Relaxed structures: Ta3Sn

In Ta3Sn, one Sn atom in 16 was replaced by Al or Sb. All runs used one cell of 64 atoms, in which the atoms and the lattice relaxed.

Ta3Sn (Pm-3n), relaxed in HISS:
{"group": "Pm-3n", "cell": {"a": 5.28}, "sites": [["Sn", "2a", 0, 0, 0], ["Ta", "6d", 0, 0.25, 0.5]]}

Al substituting for Sn in Ta3Sn (Pm-3n), 1 in 16, relaxed in r2SCAN:
{"group": "Pm-3", "cell": {"a": 10.574}, "sites": [["Al", "1a", 0, 0, 0], ["Sn", "1b", 0.5, 0.5, 0.5], ["Sn", "3c", 0, 0.5, 0.5], ["Sn", "3d", 0, 0, 0.5], ["Sn", "8i", 0.25, 0.25, 0.25], ["Ta", "12j", 0, 0.2431, 0.1237], ["Ta", "12j", 0, 0.251, 0.3751], ["Ta", "12k", 0.125, 0.5, 0.2507], ["Ta", "12k", 0.2493, 0.3747, 0.5]]}

Al substituting for Sn in Ta3Sn (Pm-3n), 1 in 16, relaxed in PBEsol:
{"group": "Pm-3", "cell": {"a": 10.509}, "sites": [["Al", "1a", 0, 0, 0], ["Sn", "1b", 0.5, 0.5, 0.5], ["Sn", "3c", 0, 0.5, 0.5], ["Sn", "3d", 0, 0, 0.5], ["Sn", "8i", 0.25, 0.25, 0.25], ["Ta", "12j", 0, 0.2428, 0.1236], ["Ta", "12j", 0, 0.2512, 0.3752], ["Ta", "12k", 0.1249, 0.5, 0.2509], ["Ta", "12k", 0.2492, 0.3747, 0.5]]}

Al substituting for Sn in Ta3Sn (Pm-3n), 1 in 16, relaxed in HSE06:
{"group": "Pm-3", "cell": {"a": 10.572}, "sites": [["Al", "1a", 0, 0, 0], ["Sn", "1b", 0.5, 0.5, 0.5], ["Sn", "3c", 0, 0.5, 0.5], ["Sn", "3d", 0, 0, 0.5], ["Sn", "8i", 0.25, 0.25, 0.25], ["Ta", "12j", 0, 0.2423, 0.124], ["Ta", "12j", 0, 0.2517, 0.3752], ["Ta", "12k", 0.1247, 0.5, 0.251], ["Ta", "12k", 0.2494, 0.3747, 0.5]]}

Al substituting for Sn in Ta3Sn (Pm-3n), 1 in 16, relaxed in HISS:
{"group": "Pm-3", "cell": {"a": 10.549}, "sites": [["Al", "1a", 0, 0, 0], ["Sn", "1b", 0.5, 0.5, 0.5], ["Sn", "3c", 0, 0.5, 0.5], ["Sn", "3d", 0, 0, 0.5], ["Sn", "8i", 0.25, 0.25, 0.25], ["Ta", "12j", 0, 0.2431, 0.1241], ["Ta", "12j", 0, 0.2514, 0.3751], ["Ta", "12k", 0.1248, 0.5, 0.2509], ["Ta", "12k", 0.2496, 0.3747, 0.5]]}

Sb substituting for Sn in Ta3Sn (Pm-3n), 1 in 16, relaxed in r2SCAN:
{"group": "Pm-3", "cell": {"a": 10.584}, "sites": [["Sb", "1a", 0, 0, 0], ["Sn", "1b", 0.5, 0.5, 0.5], ["Sn", "3c", 0, 0.5, 0.5], ["Sn", "3d", 0, 0, 0.5], ["Sn", "8i", 0.25, 0.25, 0.25], ["Ta", "12j", 0, 0.2491, 0.1251], ["Ta", "12j", 0, 0.2501, 0.3752], ["Ta", "12k", 0.1249, 0.5, 0.2498], ["Ta", "12k", 0.25, 0.3749, 0.5]]}

Sb substituting for Sn in Ta3Sn (Pm-3n), 1 in 16, relaxed in PBEsol:
{"group": "Pm-3", "cell": {"a": 10.519}, "sites": [["Sb", "1a", 0, 0, 0], ["Sn", "1b", 0.5, 0.5, 0.5], ["Sn", "3c", 0, 0.5, 0.5], ["Sn", "3d", 0, 0, 0.5], ["Sn", "8i", 0.25, 0.25, 0.25], ["Ta", "12j", 0, 0.2492, 0.125], ["Ta", "12j", 0, 0.2501, 0.3753], ["Ta", "12k", 0.1249, 0.5, 0.2498], ["Ta", "12k", 0.25, 0.375, 0.5]]}

Sb substituting for Sn in Ta3Sn (Pm-3n), 1 in 16, relaxed in HSE06:
{"group": "Pm-3", "cell": {"a": 10.579}, "sites": [["Sb", "1a", 0, 0, 0], ["Sn", "1b", 0.5, 0.5, 0.5], ["Sn", "3c", 0, 0.5, 0.5], ["Sn", "3d", 0, 0, 0.5], ["Sn", "8i", 0.25, 0.25, 0.25], ["Ta", "12j", 0, 0.2489, 0.1251], ["Ta", "12j", 0, 0.2501, 0.3752], ["Ta", "12k", 0.1249, 0.5, 0.2498], ["Ta", "12k", 0.2499, 0.3749, 0.5]]}

Sb substituting for Sn in Ta3Sn (Pm-3n), 1 in 16, relaxed in HISS:
{"group": "Pm-3", "cell": {"a": 10.557}, "sites": [["Sb", "1a", 0, 0, 0], ["Sn", "1b", 0.5, 0.5, 0.5], ["Sn", "3c", 0, 0.5, 0.5], ["Sn", "3d", 0, 0, 0.5], ["Sn", "8i", 0.25, 0.25, 0.25], ["Ta", "12j", 0, 0.2488, 0.1251], ["Ta", "12j", 0, 0.2501, 0.3752], ["Ta", "12k", 0.1249, 0.5, 0.2498], ["Ta", "12k", 0.2499, 0.3749, 0.5]]}
